Relaxed structures: ScZr8

Films of ScZr8 with (001) faces were cut to different thicknesses. Each has the bulk's composition, and bare surfaces. The in-plane lattice was held at the bulk's, and all atoms relaxed.

ScZr8 (I4/mmm), relaxed in PBEsol:
{"group": "I4/mmm", "cell": {"a": 9.531, "c": 4.411}, "sites": [["Sc", "2a", 0, 0, 0], ["Zr", "8h", 0.1669, 0.1669, 0.5], ["Zr", "8i", 0, 0.3335, 0]]}

The (001) surface of ScZr8 (I4/mmm), 4.4 Å film, relaxed in r2SCAN:
18
Lattice="9.6841 0 0 0 9.6841 0 0 0 15.2057" pbc="T T F"
Sc 4.842 4.842 6.407
Zr 4.842 1.572 6.572
Zr 1.572 4.842 6.572
Zr 8.112 4.842 6.572
Zr 4.842 8.112 6.572
Zr 1.588 1.588 6.7
Zr 8.096 1.588 6.7
Zr 1.588 8.096 6.7
Zr 8.096 8.096 6.7
Zr 3.254 3.254 8.506
Zr 6.43 3.254 8.506
Zr 3.254 6.43 8.506
Zr 6.43 6.43 8.506
Zr 3.27 0 8.634
Zr 6.414 0 8.634
Zr 0 3.27 8.634
Zr 0 6.414 8.634
Sc 0 0 8.799

The (001) surface of ScZr8 (I4/mmm), 4.4 Å film, relaxed in PBEsol:
18
Lattice="9.5305 0 0 0 9.5305 0 0 0 15.2057" pbc="T T F"
Sc 4.765 4.765 6.415
Zr 4.765 1.547 6.575
Zr 1.547 4.765 6.575
Zr 7.983 4.765 6.575
Zr 4.765 7.983 6.575
Zr 1.566 1.566 6.696
Zr 7.965 1.566 6.696
Zr 1.566 7.965 6.696
Zr 7.965 7.965 6.696
Zr 3.2 3.2 8.51
Zr 6.331 3.2 8.51
Zr 3.2 6.331 8.51
Zr 6.331 6.331 8.51
Zr 3.218 0 8.631
Zr 6.313 0 8.631
Zr 0 3.218 8.631
Zr 0 6.313 8.631
Sc 0 0 8.79

The (001) surface of ScZr8 (I4/mmm), 6.6 Å film, relaxed in r2SCAN:
27
Lattice="9.6841 0 0 0 9.6841 0 0 0 17.4114" pbc="T T F"
Sc 4.842 4.842 6.427
Zr 1.619 1.619 6.61
Zr 8.065 1.619 6.61
Zr 1.619 8.065 6.61
Zr 8.065 8.065 6.61
Zr 4.842 1.564 6.662
Zr 1.564 4.842 6.662
Zr 8.12 4.842 6.662
Zr 4.842 8.12 6.662
Sc 0 0 8.706
Zr 3.152 0 8.706
Zr 6.532 0 8.706
Zr 0 3.152 8.706
Zr 3.238 3.238 8.706
Zr 6.446 3.238 8.706
Zr 3.238 6.446 8.706
Zr 6.446 6.446 8.706
Zr 0 6.532 8.706
Zr 4.842 1.564 10.749
Zr 1.564 4.842 10.749
Zr 8.12 4.842 10.749
Zr 4.842 8.12 10.749
Zr 1.619 1.619 10.801
Zr 8.065 1.619 10.801
Zr 1.619 8.065 10.801
Zr 8.065 8.065 10.801
Sc 4.842 4.842 10.984

The (001) surface of ScZr8 (I4/mmm), 6.6 Å film, relaxed in PBEsol:
27
Lattice="9.5305 0 0 0 9.5305 0 0 0 17.4114" pbc="T T F"
Sc 4.765 4.765 6.454
Zr 1.602 1.602 6.625
Zr 7.929 1.602 6.625
Zr 1.602 7.929 6.625
Zr 7.929 7.929 6.625
Zr 4.765 1.542 6.67
Zr 1.542 4.765 6.67
Zr 7.988 4.765 6.67
Zr 4.765 7.988 6.67
Sc 0 0 8.706
Zr 3.123 0 8.706
Zr 6.407 0 8.706
Zr 0 3.123 8.706
Zr 3.207 3.207 8.706
Zr 6.323 3.207 8.706
Zr 3.207 6.323 8.706
Zr 6.323 6.323 8.706
Zr 0 6.407 8.706
Zr 4.765 1.542 10.741
Zr 1.542 4.765 10.741
Zr 7.988 4.765 10.741
Zr 4.765 7.988 10.741
Zr 1.602 1.602 10.786
Zr 7.929 1.602 10.786
Zr 1.602 7.929 10.786
Zr 7.929 7.929 10.786
Sc 4.765 4.765 10.958

The (001) surface of ScZr8 (I4/mmm), 8.8 Å film, relaxed in r2SCAN:
36
Lattice="9.6841 0 0 0 9.6841 0 0 0 19.6171" pbc="T T F"
Sc 4.842 4.842 6.357
Zr 4.842 1.519 6.577
Zr 1.604 1.604 6.557
Zr 8.08 1.604 6.557
Zr 1.519 4.842 6.577
Zr 8.165 4.842 6.577
Zr 1.604 8.08 6.557
Zr 8.08 8.08 6.557
Zr 4.842 8.165 6.577
Zr 3.235 3.235 8.521
Zr 6.449 3.235 8.521
Zr 3.235 6.449 8.521
Zr 6.449 6.449 8.521
Sc 0 0 8.642
Zr 3.135 0 8.658
Zr 6.549 0 8.658
Zr 0 3.135 8.658
Zr 0 6.549 8.658
Zr 4.842 1.707 10.959
Zr 1.707 4.842 10.959
Sc 4.842 4.842 10.975
Zr 7.977 4.842 10.959
Zr 4.842 7.977 10.959
Zr 1.607 1.607 11.096
Zr 8.077 1.607 11.096
Zr 1.607 8.077 11.096
Zr 8.077 8.077 11.096
Zr 3.323 0 13.04
Zr 6.361 0 13.04
Zr 0 3.323 13.04
Zr 0 6.361 13.04
Zr 3.238 3.238 13.06
Zr 6.446 3.238 13.06
Zr 3.238 6.446 13.06
Zr 6.446 6.446 13.06
Sc 0 0 13.26

The (001) surface of ScZr8 (I4/mmm), 8.8 Å film, relaxed in PBEsol:
36
Lattice="9.5305 0 0 0 9.5305 0 0 0 19.6171" pbc="T T F"
Sc 4.765 4.765 6.412
Zr 4.765 1.489 6.613
Zr 1.576 1.576 6.612
Zr 7.955 1.576 6.612
Zr 1.489 4.765 6.613
Zr 8.042 4.765 6.613
Zr 1.576 7.955 6.612
Zr 4.765 8.042 6.613
Zr 7.955 7.955 6.612
Zr 3.179 3.179 8.57
Zr 6.351 3.179 8.57
Zr 3.179 6.351 8.57
Zr 6.351 6.351 8.57
Sc 0 0 8.717
Zr 3.102 0 8.718
Zr 6.429 0 8.718
Zr 0 3.102 8.718
Zr 0 6.429 8.718
Zr 4.765 1.663 10.899
Zr 1.663 4.765 10.899
Sc 4.765 4.765 10.9
Zr 7.867 4.765 10.899
Zr 4.765 7.867 10.899
Zr 1.586 1.586 11.047
Zr 7.944 1.586 11.047
Zr 1.586 7.944 11.047
Zr 7.944 7.944 11.047
Zr 3.277 0 13.004
Zr 6.254 0 13.004
Zr 3.19 3.19 13.005
Zr 6.341 3.19 13.005
Zr 0 3.277 13.004
Zr 0 6.254 13.004
Zr 3.19 6.341 13.005
Zr 6.341 6.341 13.005
Sc 0 0 13.205
